Relaxed structures: MgHg7S4Se4

Biaxial strain was applied to MgHg7S4Se4 in the (11-20) plane. Positive strain is tensile. Indices refer to the conventional cell of the ordered crystal (P3m1). The atoms and the rest of the lattice relaxed, so that the only stress is the imposed one.

MgHg7S4Se4 (P3m1), relaxed in N12 (VASP):
{"group": "P3m1", "cell": {"a": 4.249, "c": 27.782}, "sites": [["Hg", "1b", "1/3", "2/3", 0.0086], ["Hg", "1b", "1/3", "2/3", 0.4912], ["Hg", "1b", "1/3", "2/3", 0.7556], ["Hg", "1c", "2/3", "1/3", 0.1303], ["Hg", "1c", "2/3", "1/3", 0.3705], ["Hg", "1c", "2/3", "1/3", 0.6236], ["Hg", "1c", "2/3", "1/3", 0.8767], ["Mg", "1b", "1/3", "2/3", 0.2429], ["S", "1b", "1/3", "2/3", 0.101], ["S", "1b", "1/3", "2/3", 0.8477], ["S", "1c", "2/3", "1/3", 0.2226], ["S", "1c", "2/3", "1/3", 0.4628], ["Se", "1b", "1/3", "2/3", 0.3355], ["Se", "1b", "1/3", "2/3", 0.588], ["Se", "1c", "2/3", "1/3", 0.7198], ["Se", "1c", "2/3", "1/3", 0.9732]]}

MgHg7S4Se4 (P3m1), -1.2% biaxial strain in the (11-20) plane, relaxed in r2SCAN (VASP):
{"group": "Cm", "cell": {"a": 7.296, "b": 4.325, "c": 27.581, "beta": 90.0}, "sites": [["Hg", "2a", 0.1638, 0.5, 0.6235], ["Hg", "2a", 0.1646, 0.5, 0.8759], ["Hg", "2a", 0.166, 0.5, 0.1292], ["Hg", "2a", 0.1673, 0.5, 0.371], ["Hg", "2a", 0.3333, 0, 0.7551], ["Hg", "2a", 0.335, 0, 0.0076], ["Hg", "2a", 0.3352, 0, 0.4914], ["Mg", "2a", 0.3354, 0, 0.2428], ["S", "2a", 0.1718, 0.5, 0.2227], ["S", "2a", 0.1722, 0.5, 0.464], ["S", "2a", 0.3274, 0, 0.8479], ["S", "2a", 0.3286, 0, 0.1007], ["Se", "2a", 0.1712, 0.5, 0.7201], ["Se", "2a", 0.1728, 0.5, 0.973], ["Se", "2a", 0.3261, 0, 0.5888], ["Se", "2a", 0.3294, 0, 0.3363]]}

MgHg7S4Se4 (P3m1), -1.2% biaxial strain in the (11-20) plane, relaxed in PBEsol (GPAW):
{"group": "Cm", "cell": {"a": 7.256, "b": 4.302, "c": 27.346, "beta": 90.0}, "sites": [["Hg", "2a", 0.1647, 0.5, 0.6235], ["Hg", "2a", 0.1652, 0.5, 0.8757], ["Hg", "2a", 0.1658, 0.5, 0.1289], ["Hg", "2a", 0.1666, 0.5, 0.3711], ["Hg", "2a", 0.3334, 0, 0.7551], ["Hg", "2a", 0.3345, 0, 0.0075], ["Hg", "2a", 0.3346, 0, 0.4914], ["Mg", "2a", 0.3355, 0, 0.2423], ["S", "2a", 0.1718, 0.5, 0.4643], ["S", "2a", 0.1722, 0.5, 0.2225], ["S", "2a", 0.3279, 0, 0.8481], ["S", "2a", 0.3285, 0, 0.1007], ["Se", "2a", 0.1713, 0.5, 0.7203], ["Se", "2a", 0.1723, 0.5, 0.973], ["Se", "2a", 0.327, 0, 0.589], ["Se", "2a", 0.3287, 0, 0.3367]]}

MgHg7S4Se4 (P3m1), -1.2% biaxial strain in the (11-20) plane, relaxed in N12 (VASP):
{"group": "Cm", "cell": {"a": 7.272, "b": 4.305, "c": 27.449, "beta": 90.0}, "sites": [["Hg", "2a", 0.1647, 0.5, 0.6232], ["Hg", "2a", 0.1667, 0.5, 0.8764], ["Hg", "2a", 0.1668, 0.5, 0.37], ["Hg", "2a", 0.1676, 0.5, 0.13], ["Hg", "2a", 0.3325, 0, 0.7553], ["Hg", "2a", 0.3331, 0, 0.4907], ["Hg", "2a", 0.3345, 0, 0.0084], ["Mg", "2a", 0.3345, 0, 0.2422], ["S", "2a", 0.1698, 0.5, 0.4632], ["S", "2a", 0.1705, 0.5, 0.2231], ["S", "2a", 0.3299, 0, 0.8482], ["S", "2a", 0.3306, 0, 0.1016], ["Se", "2a", 0.1702, 0.5, 0.7201], ["Se", "2a", 0.1721, 0.5, 0.9737], ["Se", "2a", 0.3273, 0, 0.5883], ["Se", "2a", 0.3292, 0, 0.3356]]}

MgHg7S4Se4 (P3m1), +1.2% biaxial strain in the (11-20) plane, relaxed in r2SCAN (VASP):
{"group": "Cm", "cell": {"a": 7.473, "b": 4.204, "c": 28.251, "beta": 90.0}, "sites": [["Hg", "2a", 0.1658, 0.5, 0.2442], ["Hg", "2a", 0.1664, 0.5, 0.9918], ["Hg", "2a", 0.1671, 0.5, 0.5074], ["Hg", "2a", 0.3327, 0, 0.3755], ["Hg", "2a", 0.333, 0, 0.1233], ["Hg", "2a", 0.3334, 0, 0.8704], ["Hg", "2a", 0.3343, 0, 0.6279], ["Mg", "2a", 0.1679, 0.5, 0.7564], ["S", "2a", 0.1624, 0.5, 0.1531], ["S", "2a", 0.1628, 0.5, 0.9005], ["S", "2a", 0.3372, 0, 0.7785], ["S", "2a", 0.3375, 0, 0.5366], ["Se", "2a", 0.1619, 0.5, 0.4117], ["Se", "2a", 0.1633, 0.5, 0.6641], ["Se", "2a", 0.3369, 0, 0.2806], ["Se", "2a", 0.3374, 0, 0.0279]]}

MgHg7S4Se4 (P3m1), +1.2% biaxial strain in the (11-20) plane, relaxed in PBEsol (GPAW):
{"group": "Cm", "cell": {"a": 7.433, "b": 4.181, "c": 28.01, "beta": 90.0}, "sites": [["Hg", "2a", 0.166, 0.5, 0.2443], ["Hg", "2a", 0.1665, 0.5, 0.9921], ["Hg", "2a", 0.167, 0.5, 0.5073], ["Hg", "2a", 0.3328, 0, 0.3755], ["Hg", "2a", 0.333, 0, 0.1236], ["Hg", "2a", 0.3333, 0, 0.8709], ["Hg", "2a", 0.334, 0, 0.6276], ["Mg", "2a", 0.1679, 0.5, 0.7566], ["S", "2a", 0.1625, 0.5, 0.153], ["S", "2a", 0.1628, 0.5, 0.9006], ["S", "2a", 0.3373, 0, 0.5362], ["S", "2a", 0.3375, 0, 0.7789], ["Se", "2a", 0.1619, 0.5, 0.4114], ["Se", "2a", 0.163, 0.5, 0.6635], ["Se", "2a", 0.337, 0, 0.2804], ["Se", "2a", 0.3374, 0, 0.028]]}

MgHg7S4Se4 (P3m1), +1.2% biaxial strain in the (11-20) plane, relaxed in N12 (VASP):
{"group": "Cm", "cell": {"a": 7.448, "b": 4.197, "c": 28.115, "beta": 90.0}, "sites": [["Hg", "2a", 0.1658, 0.5, 0.2442], ["Hg", "2a", 0.1662, 0.5, 0.5079], ["Hg", "2a", 0.1665, 0.5, 0.9918], ["Hg", "2a", 0.3332, 0, 0.3758], ["Hg", "2a", 0.3339, 0, 0.8699], ["Hg", "2a", 0.334, 0, 0.1234], ["Hg", "2a", 0.334, 0, 0.6287], ["Mg", "2a", 0.167, 0.5, 0.7565], ["S", "2a", 0.1639, 0.5, 0.9], ["S", "2a", 0.1639, 0.5, 0.1528], ["S", "2a", 0.3358, 0, 0.778], ["S", "2a", 0.3361, 0, 0.537], ["Se", "2a", 0.1626, 0.5, 0.4117], ["Se", "2a", 0.1634, 0.5, 0.6643], ["Se", "2a", 0.3366, 0, 0.2803], ["Se", "2a", 0.3372, 0, 0.0276]]}

MgHg7S4Se4 (P3m1), +2.4% biaxial strain in the (11-20) plane, relaxed in r2SCAN (VASP):
{"group": "Cm", "cell": {"a": 7.561, "b": 4.15, "c": 28.586, "beta": 90.0}, "sites": [["Hg", "2a", 0.1647, 0.5, 0.2439], ["Hg", "2a", 0.1654, 0.5, 0.9916], ["Hg", "2a", 0.1667, 0.5, 0.5069], ["Hg", "2a", 0.3331, 0, 0.3751], ["Hg", "2a", 0.3333, 0, 0.123], ["Hg", "2a", 0.3339, 0, 0.8702], ["Hg", "2a", 0.3357, 0, 0.6275], ["Mg", "2a", 0.1685, 0.5, 0.756], ["S", "2a", 0.1592, 0.5, 0.1535], ["S", "2a", 0.1597, 0.5, 0.901], ["S", "2a", 0.34, 0, 0.779], ["S", "2a", 0.3406, 0, 0.5369], ["Se", "2a", 0.1584, 0.5, 0.4119], ["Se", "2a", 0.1608, 0.5, 0.6643], ["Se", "2a", 0.3396, 0, 0.2809], ["Se", "2a", 0.3404, 0, 0.0283]]}

MgHg7S4Se4 (P3m1), +2.4% biaxial strain in the (11-20) plane, relaxed in PBEsol (GPAW):
{"group": "Cm", "cell": {"a": 7.521, "b": 4.126, "c": 28.342, "beta": 90.0}, "sites": [["Hg", "2a", 0.1649, 0.5, 0.244], ["Hg", "2a", 0.1655, 0.5, 0.992], ["Hg", "2a", 0.1664, 0.5, 0.5068], ["Hg", "2a", 0.3333, 0, 0.3751], ["Hg", "2a", 0.3335, 0, 0.1233], ["Hg", "2a", 0.3337, 0, 0.8707], ["Hg", "2a", 0.3352, 0, 0.6271], ["Mg", "2a", 0.1686, 0.5, 0.7562], ["S", "2a", 0.1594, 0.5, 0.1534], ["S", "2a", 0.1596, 0.5, 0.9012], ["S", "2a", 0.3404, 0, 0.5364], ["S", "2a", 0.3406, 0, 0.7795], ["Se", "2a", 0.1586, 0.5, 0.4116], ["Se", "2a", 0.1603, 0.5, 0.6635], ["Se", "2a", 0.3398, 0, 0.2807], ["Se", "2a", 0.3404, 0, 0.0284]]}

MgHg7S4Se4 (P3m1), +2.4% biaxial strain in the (11-20) plane, relaxed in N12 (VASP):
{"group": "Cm", "cell": {"a": 7.537, "b": 4.149, "c": 28.449, "beta": 90.0}, "sites": [["Hg", "2a", 0.1645, 0.5, 0.244], ["Hg", "2a", 0.1658, 0.5, 0.9916], ["Hg", "2a", 0.1664, 0.5, 0.5076], ["Hg", "2a", 0.3332, 0, 0.3755], ["Hg", "2a", 0.3334, 0, 0.1231], ["Hg", "2a", 0.334, 0, 0.8697], ["Hg", "2a", 0.3355, 0, 0.6283], ["Mg", "2a", 0.1685, 0.5, 0.7562], ["S", "2a", 0.1603, 0.5, 0.1532], ["S", "2a", 0.161, 0.5, 0.9004], ["S", "2a", 0.339, 0, 0.7784], ["S", "2a", 0.3394, 0, 0.5373], ["Se", "2a", 0.1592, 0.5, 0.4119], ["Se", "2a", 0.1612, 0.5, 0.6643], ["Se", "2a", 0.3388, 0, 0.2805], ["Se", "2a", 0.34, 0, 0.0279]]}

MgHg7S4Se4 (P3m1), +2.4% biaxial strain in the (11-20) plane, other dimensions held, relaxed in r2SCAN (VASP):
{"group": "Cm", "cell": {"a": 7.561, "b": 4.263, "c": 28.586, "beta": 90.0}, "sites": [["Hg", "2a", 0.166, 0.5, 0.2445], ["Hg", "2a", 0.1665, 0.5, 0.9923], ["Hg", "2a", 0.1674, 0.5, 0.5073], ["Hg", "2a", 0.3328, 0, 0.1235], ["Hg", "2a", 0.3329, 0, 0.8707], ["Hg", "2a", 0.333, 0, 0.3757], ["Hg", "2a", 0.3342, 0, 0.628], ["Mg", "2a", 0.1676, 0.5, 0.7561], ["S", "2a", 0.1631, 0.5, 0.1531], ["S", "2a", 0.1632, 0.5, 0.9007], ["S", "2a", 0.3363, 0, 0.7787], ["S", "2a", 0.337, 0, 0.5364], ["Se", "2a", 0.1627, 0.5, 0.4112], ["Se", "2a", 0.1638, 0.5, 0.6636], ["Se", "2a", 0.3365, 0, 0.2803], ["Se", "2a", 0.3369, 0, 0.0278]]}

MgHg7S4Se4 (P3m1), +2.4% biaxial strain in the (11-20) plane, other dimensions held, relaxed in PBEsol (GPAW):
{"group": "Cm", "cell": {"a": 7.521, "b": 4.24, "c": 28.342, "beta": 90.0}, "sites": [["Hg", "2a", 0.166, 0.5, 0.2445], ["Hg", "2a", 0.1663, 0.5, 0.9926], ["Hg", "2a", 0.1671, 0.5, 0.5072], ["Hg", "2a", 0.333, 0, 0.8713], ["Hg", "2a", 0.3331, 0, 0.1238], ["Hg", "2a", 0.3332, 0, 0.3756], ["Hg", "2a", 0.334, 0, 0.6276], ["Mg", "2a", 0.1676, 0.5, 0.7564], ["S", "2a", 0.1632, 0.5, 0.9009], ["S", "2a", 0.1632, 0.5, 0.1531], ["S", "2a", 0.3366, 0, 0.7792], ["S", "2a", 0.3368, 0, 0.5359], ["Se", "2a", 0.1629, 0.5, 0.411], ["Se", "2a", 0.1636, 0.5, 0.6628], ["Se", "2a", 0.3365, 0, 0.2802], ["Se", "2a", 0.3367, 0, 0.028]]}

MgHg7S4Se4 (P3m1), +2.4% biaxial strain in the (11-20) plane, other dimensions held, relaxed in N12 (VASP):
{"group": "Cm", "cell": {"a": 7.537, "b": 4.249, "c": 28.449, "beta": 90.0}, "sites": [["Hg", "2a", 0.1658, 0.5, 0.2445], ["Hg", "2a", 0.1666, 0.5, 0.5079], ["Hg", "2a", 0.1666, 0.5, 0.9921], ["Hg", "2a", 0.3332, 0, 0.87], ["Hg", "2a", 0.3334, 0, 0.3759], ["Hg", "2a", 0.3336, 0, 0.1235], ["Hg", "2a", 0.334, 0, 0.6287], ["Mg", "2a", 0.1671, 0.5, 0.7563], ["S", "2a", 0.164, 0.5, 0.9001], ["S", "2a", 0.1642, 0.5, 0.1529], ["S", "2a", 0.3355, 0, 0.7782], ["S", "2a", 0.3359, 0, 0.5369], ["Se", "2a", 0.1631, 0.5, 0.4114], ["Se", "2a", 0.1636, 0.5, 0.6638], ["Se", "2a", 0.3364, 0, 0.2801], ["Se", "2a", 0.3369, 0, 0.0275]]}
